Relaxed structures: In4S3Se3

Biaxial strain was applied to In4S3Se3 in the (10-10) plane. Positive strain is tensile. The atoms and the rest of the lattice relaxed, so that the only stress is the imposed one.

In4S3Se3 (R32), -1.2% biaxial strain in the (10-10) plane, relaxed in PBE:
{"group": "C2", "cell": {"a": 11.994, "b": 6.754, "c": 7.249, "beta": 123.3}, "sites": [["In", "4c", 0.1035, 0.502, 0.8049], ["In", "4c", 0.1115, 0.9987, 0.3296], ["S", "2b", 0, 0.7983, 0.5], ["S", "4c", 0.149, 0.3513, 0.4993], ["Se", "2a", 0, 0.7024, 0], ["Se", "4c", 0.1477, 0.1476, 0.9986]]}

In4S3Se3 (R32), -2.4% biaxial strain in the (10-10) plane, relaxed in PBE:
{"group": "C2", "cell": {"a": 12.166, "b": 6.672, "c": 7.207, "beta": 123.86}, "sites": [["In", "4c", 0.1062, 0.5044, 0.807], ["In", "4c", 0.1139, 0.997, 0.3318], ["S", "2b", 0, 0.7987, 0.5], ["S", "4c", 0.149, 0.3517, 0.4983], ["Se", "2a", 0, 0.7012, 0], ["Se", "4c", 0.1469, 0.1469, 0.9967]]}

In4S3Se3 (R32), -3.6% biaxial strain in the (10-10) plane, relaxed in PBE:
{"group": "C2", "cell": {"a": 12.361, "b": 6.59, "c": 7.164, "beta": 124.41}, "sites": [["In", "4c", 0.1095, 0.5074, 0.8095], ["In", "4c", 0.1166, 0.9948, 0.3341], ["S", "2b", 0, 0.7995, 0.5], ["S", "4c", 0.1492, 0.3521, 0.4971], ["Se", "2a", 0, 0.6996, 0], ["Se", "4c", 0.1461, 0.1462, 0.9942]]}

In4S3Se3 (R32), -3.6% biaxial strain in the (10-10) plane, other dimensions held, relaxed in PBE:
{"group": "C2", "cell": {"a": 11.841, "b": 6.59, "c": 7.108, "beta": 123.73}, "sites": [["In", "4c", 0.1052, 0.5031, 0.8078], ["In", "4c", 0.1132, 0.9976, 0.3334], ["S", "2b", 0, 0.7997, 0.5], ["S", "4c", 0.1486, 0.352, 0.4991], ["Se", "2a", 0, 0.7011, 0], ["Se", "4c", 0.1469, 0.1469, 0.9984]]}
